Relaxed structures: MgPdSb

In MgPdSb, every Pd atom was replaced by Ni or Pt. Each began in the structure of MgPdSb, and the atoms and the lattice relaxed within its symmetry.

MgPdSb (F-43m), relaxed in PBEsol (VASP):
{"group": "F-43m", "cell": {"a": 6.267}, "sites": [["Mg", "4b", 0, 0, 0.5], ["Pd", "4c", 0.25, 0.25, 0.25], ["Sb", "4a", 0, 0, 0]]}

MgPdSb (F-43m), relaxed in LDA (Quantum ESPRESSO):
{"group": "F-43m", "cell": {"a": 6.206}, "sites": [["Mg", "4b", 0, 0, 0.5], ["Pd", "4c", 0.25, 0.25, 0.25], ["Sb", "4a", 0, 0, 0]]}

MgPdSb (F-43m), relaxed in LAK (VASP):
{"group": "F-43m", "cell": {"a": 6.39}, "sites": [["Mg", "4b", 0, 0, 0.5], ["Pd", "4c", 0.25, 0.25, 0.25], ["Sb", "4a", 0, 0, 0]]}

MgNiSb (F-43m), relaxed in PBEsol (VASP):
{"group": "F-43m", "cell": {"a": 6.012}, "sites": [["Mg", "4b", 0, 0, 0.5], ["Ni", "4c", 0.25, 0.25, 0.25], ["Sb", "4a", 0, 0, 0]]}

MgNiSb (F-43m), relaxed in LAK (VASP):
{"group": "F-43m", "cell": {"a": 6.105}, "sites": [["Mg", "4b", 0, 0, 0.5], ["Ni", "4c", 0.25, 0.25, 0.25], ["Sb", "4a", 0, 0, 0]]}

MgPtSb (F-43m), relaxed in PBEsol (VASP):
{"group": "F-43m", "cell": {"a": 6.275}, "sites": [["Mg", "4b", 0, 0, 0.5], ["Pt", "4c", 0.25, 0.25, 0.25], ["Sb", "4a", 0, 0, 0]]}

MgPtSb (F-43m), relaxed in LAK (VASP):
{"group": "F-43m", "cell": {"a": 6.343}, "sites": [["Mg", "4b", 0, 0, 0.5], ["Pt", "4c", 0.25, 0.25, 0.25], ["Sb", "4a", 0, 0, 0]]}

MgNiSb (F-43m), held on the lattice of MgPdSb, spin-polarized, relaxed in PBEsol (VASP):
{"group": "F-43m", "cell": {"a": 6.267}, "sites": [["Mg", "4b", 0, 0, 0.5], ["Ni", "4c", 0.25, 0.25, 0.25], ["Sb", "4a", 0, 0, 0]]}

MgNiSb (F-43m), held on the lattice of MgPdSb, spin-polarized, relaxed in LDA (Quantum ESPRESSO):
{"group": "F-43m", "cell": {"a": 6.206}, "sites": [["Mg", "4b", 0, 0, 0.5], ["Ni", "4c", 0.25, 0.25, 0.25], ["Sb", "4a", 0, 0, 0]]}

MgNiSb (F-43m), held on the lattice of MgPdSb, spin-polarized, relaxed in LAK (VASP):
{"group": "F-43m", "cell": {"a": 6.39}, "sites": [["Mg", "4b", 0, 0, 0.5], ["Ni", "4c", 0.25, 0.25, 0.25], ["Sb", "4a", 0, 0, 0]]}
